Relaxed structures: Ba2AuSb

In Ba2AuSb, every Sb atom was replaced by As or Bi. Each began in the structure of Ba2AuSb, and the atoms and the lattice relaxed within its symmetry.

Ba2AuSb (Fm-3m), relaxed in PBEsol (Quantum ESPRESSO):
{"group": "Fm-3m", "cell": {"a": 8.129}, "sites": [["Au", "4a", 0, 0, 0], ["Ba", "8c", 0.25, 0.25, 0.25], ["Sb", "4b", 0, 0, 0.5]]}

Ba2AuSb (Fm-3m), relaxed in PBEsol+D3(BJ) (GPAW):
{"group": "Fm-3m", "cell": {"a": 7.983}, "sites": [["Au", "4a", 0, 0, 0], ["Ba", "8c", 0.25, 0.25, 0.25], ["Sb", "4b", 0, 0, 0.5]]}

Ba2AuSb (Fm-3m), relaxed in HISS+SOC (our DFT code):
{"group": "Fm-3m", "cell": {"a": 8.269}, "sites": [["Au", "4a", 0, 0, 0], ["Ba", "8c", 0.25, 0.25, 0.25], ["Sb", "4b", 0, 0, 0.5]]}

Ba2AuAs (Fm-3m), relaxed in GAM (VASP):
{"group": "Fm-3m", "cell": {"a": 8.22}, "sites": [["As", "4b", 0, 0, 0.5], ["Au", "4a", 0, 0, 0], ["Ba", "8c", 0.25, 0.25, 0.25]]}

Ba2AuAs (Fm-3m), relaxed in PBEsol+D3(BJ) (GPAW):
{"group": "Fm-3m", "cell": {"a": 7.737}, "sites": [["As", "4b", 0, 0, 0.5], ["Au", "4a", 0, 0, 0], ["Ba", "8c", 0.25, 0.25, 0.25]]}

Ba2AuAs (Fm-3m), relaxed in HISS+SOC (our DFT code):
{"group": "Fm-3m", "cell": {"a": 7.986}, "sites": [["As", "4b", 0, 0, 0.5], ["Au", "4a", 0, 0, 0], ["Ba", "8c", 0.25, 0.25, 0.25]]}

Ba2AuBi (Fm-3m), relaxed in HSE06 (our DFT code):
{"group": "Fm-3m", "cell": {"a": 8.365}, "sites": [["Au", "4a", 0, 0, 0], ["Ba", "8c", 0.25, 0.25, 0.25], ["Bi", "4b", 0, 0, 0.5]]}

Ba2AuBi (Fm-3m), relaxed in PBEsol (Quantum ESPRESSO):
{"group": "Fm-3m", "cell": {"a": 8.216}, "sites": [["Au", "4a", 0, 0, 0], ["Ba", "8c", 0.25, 0.25, 0.25], ["Bi", "4b", 0, 0, 0.5]]}

Ba2AuBi (Fm-3m), relaxed in GAM (VASP):
{"group": "Fm-3m", "cell": {"a": 8.61}, "sites": [["Au", "4a", 0, 0, 0], ["Ba", "8c", 0.25, 0.25, 0.25], ["Bi", "4b", 0, 0, 0.5]]}

Ba2AuBi (Fm-3m), relaxed in PBEsol+D3(BJ) (GPAW):
{"group": "Fm-3m", "cell": {"a": 8.069}, "sites": [["Au", "4a", 0, 0, 0], ["Ba", "8c", 0.25, 0.25, 0.25], ["Bi", "4b", 0, 0, 0.5]]}

Ba2AuBi (Fm-3m), relaxed in HISS+SOC (our DFT code):
{"group": "Fm-3m", "cell": {"a": 8.348}, "sites": [["Au", "4a", 0, 0, 0], ["Ba", "8c", 0.25, 0.25, 0.25], ["Bi", "4b", 0, 0, 0.5]]}

Ba2AuAs (Fm-3m), held on the lattice of Ba2AuSb, relaxed in HSE06 (our DFT code):
{"group": "Fm-3m", "cell": {"a": 8.276}, "sites": [["As", "4b", 0, 0, 0.5], ["Au", "4a", 0, 0, 0], ["Ba", "8c", 0.25, 0.25, 0.25]]}

Ba2AuAs (Fm-3m), held on the lattice of Ba2AuSb, relaxed in PBEsol (Quantum ESPRESSO):
{"group": "Fm-3m", "cell": {"a": 8.129}, "sites": [["As", "4b", 0, 0, 0.5], ["Au", "4a", 0, 0, 0], ["Ba", "8c", 0.25, 0.25, 0.25]]}

Ba2AuAs (Fm-3m), held on the lattice of Ba2AuSb, relaxed in r2SCAN (our DFT code):
{"group": "Fm-3m", "cell": {"a": 8.268}, "sites": [["As", "4b", 0, 0, 0.5], ["Au", "4a", 0, 0, 0], ["Ba", "8c", 0.25, 0.25, 0.25]]}

Ba2AuAs (Fm-3m), held on the lattice of Ba2AuSb, relaxed in GAM (VASP):
{"group": "Fm-3m", "cell": {"a": 8.49}, "sites": [["As", "4b", 0, 0, 0.5], ["Au", "4a", 0, 0, 0], ["Ba", "8c", 0.25, 0.25, 0.25]]}

Ba2AuAs (Fm-3m), held on the lattice of Ba2AuSb, relaxed in PBEsol+D3(BJ) (GPAW):
{"group": "Fm-3m", "cell": {"a": 7.983}, "sites": [["As", "4b", 0, 0, 0.5], ["Au", "4a", 0, 0, 0], ["Ba", "8c", 0.25, 0.25, 0.25]]}

Ba2AuAs (Fm-3m), held on the lattice of Ba2AuSb, relaxed in HISS+SOC (our DFT code):
{"group": "Fm-3m", "cell": {"a": 8.269}, "sites": [["As", "4b", 0, 0, 0.5], ["Au", "4a", 0, 0, 0], ["Ba", "8c", 0.25, 0.25, 0.25]]}
